Relaxed structures: Mn3P

Films of Mn3P were cut with (100) or (110) faces. Each has the bulk's composition, and bare surfaces. The in-plane lattice was held at the bulk's, and all atoms relaxed.

The (100) surface of Mn3P (I-4), 8.8 Å film, spin-polarized, relaxed in PBEsol (doubtful):
32
Lattice="4.3666 0 0 0 8.7795 0 0 0 21.2698" pbc="T T F"
P 1.056 6.879 6.318
Mn 3.244 7.407 6.575
Mn 4.288 3.752 6.925
Mn 2.278 5.216 7.355
Mn 0.991 0.042 7.558
P 3.204 0.444 7.831
Mn 2.167 2.448 7.844
Mn 4.362 6.034 8.174
Mn 2.173 7.322 8.779
P 1.082 4.118 8.859
Mn 0.035 1.962 8.954
Mn 3.279 4.157 9.373
Mn 0.124 8.115 9.739
Mn 2.117 0.872 9.929
P 3.355 6.252 10.33
Mn 1.179 5.734 10.433
Mn 1.179 3.046 10.837
P 3.355 2.527 10.939
Mn 2.117 7.908 11.341
Mn 0.124 0.665 11.531
Mn 3.279 4.622 11.897
Mn 0.035 6.817 12.315
P 1.082 4.662 12.411
Mn 2.173 1.458 12.491
Mn 4.362 2.745 13.095
Mn 2.167 6.332 13.426
P 3.204 8.336 13.439
Mn 0.991 8.737 13.712
Mn 2.278 3.564 13.915
Mn 4.288 5.027 14.344
Mn 3.244 1.373 14.695
P 1.056 1.9 14.951

The (100) surface of Mn3P (I-4), 8.8 Å film, spin-polarized, relaxed in r2SCAN (doubtful):
32
Lattice="4.6559 0 0 0 9.4247 0 0 0 21.2698" pbc="T T F"
P 1.217 7.451 6.242
Mn 3.513 8.082 6.218
Mn 4.576 3.821 6.711
Mn 2.331 5.448 6.98
Mn 1.07 0.227 7.221
Mn 2.316 2.67 7.588
P 3.402 0.51 7.755
Mn 0.029 6.411 8.026
Mn 2.347 7.742 8.582
P 1.069 4.325 8.729
Mn 0.038 2.098 8.937
Mn 3.425 4.464 9.32
Mn 0.056 8.693 9.587
Mn 2.292 1.031 9.839
P 3.626 6.695 10.26
Mn 1.285 6.029 10.365
Mn 1.285 3.396 10.905
P 3.626 2.73 11.009
Mn 2.292 8.394 11.431
Mn 0.056 0.732 11.683
Mn 3.425 4.961 11.95
Mn 0.038 7.327 12.333
P 1.069 5.1 12.541
Mn 2.347 1.683 12.688
Mn 0.029 3.014 13.244
P 3.402 8.915 13.515
Mn 2.316 6.755 13.682
Mn 1.07 9.198 14.049
Mn 2.331 3.977 14.29
Mn 4.576 5.604 14.559
P 1.217 1.974 15.028
Mn 3.513 1.343 15.052

The (110) surface of Mn3P (I-4), 12.4 Å film, spin-polarized, relaxed in PBEsol (doubtful):
32
Lattice="4.3666 0 0 -2.1833 6.208 0 0 0 24.0973" pbc="T T F"
P 3.168 1.571 6.584
Mn 0.99 1.086 6.675
Mn 0.145 3.35 6.8
Mn 1.071 5.568 7.03
P -1.124 5.134 7.146
Mn 2.178 3.242 7.79
Mn 2.182 0.721 8.64
Mn 0.129 1.947 8.836
Mn 0.081 4.299 9.099
Mn 2.189 5.531 9.176
Mn 2.046 2.966 10.059
P 3.306 1.035 10.532
Mn 1.158 0.715 10.936
P -1.13 4.659 11.027
Mn 1.045 5.116 11.294
Mn 0.034 2.814 11.385
Mn 2.217 3.394 12.712
Mn 3.228 1.092 12.804
P 1.053 1.549 13.07
Mn -1.026 5.493 13.161
P 1.123 5.173 13.565
Mn -0.137 3.242 14.038
Mn 0.005 0.677 14.921
Mn 2.265 1.909 14.999
Mn 2.312 4.261 15.262
Mn -0.001 5.487 15.457
Mn -0.005 2.966 16.307
P 1.059 1.074 16.951
Mn 3.254 0.64 17.067
Mn 2.329 2.858 17.297
Mn -1.193 5.122 17.423
P 0.984 4.637 17.513

The (110) surface of Mn3P (I-4), 12.4 Å film, spin-polarized, relaxed in r2SCAN (doubtful):
32
Lattice="4.6559 0 0 -2.3279 6.6643 0 0 0 24.0973" pbc="T T F"
Mn 1.06 1.057 6.222
Mn -0.024 3.562 6.159
P 3.373 1.631 6.415
Mn 1.192 5.945 6.532
P -1.146 5.475 6.921
Mn 2.232 3.47 7.451
Mn 2.354 0.693 8.485
Mn 0.084 2.061 8.531
Mn 0.066 4.611 8.889
Mn 2.358 5.973 8.986
Mn 2.295 3.122 9.998
P 3.629 1.103 10.386
Mn 1.278 0.72 10.939
P -1.246 4.983 10.941
Mn 1.1 5.541 11.32
Mn 0.02 3.06 11.363
Mn 2.348 3.604 12.734
Mn 3.428 1.123 12.777
P 1.082 1.681 13.157
Mn -1.05 5.944 13.158
P 1.301 5.561 13.711
Mn -0.033 3.543 14.099
Mn 0.03 0.691 15.111
Mn 2.394 2.053 15.208
Mn 2.412 4.603 15.566
Mn 0.026 5.972 15.612
Mn -0.096 3.195 16.647
P 1.182 1.189 17.177
Mn 3.519 0.719 17.566
P 1.045 5.034 17.682
Mn 2.304 3.102 17.938
Mn -1.268 5.607 17.875
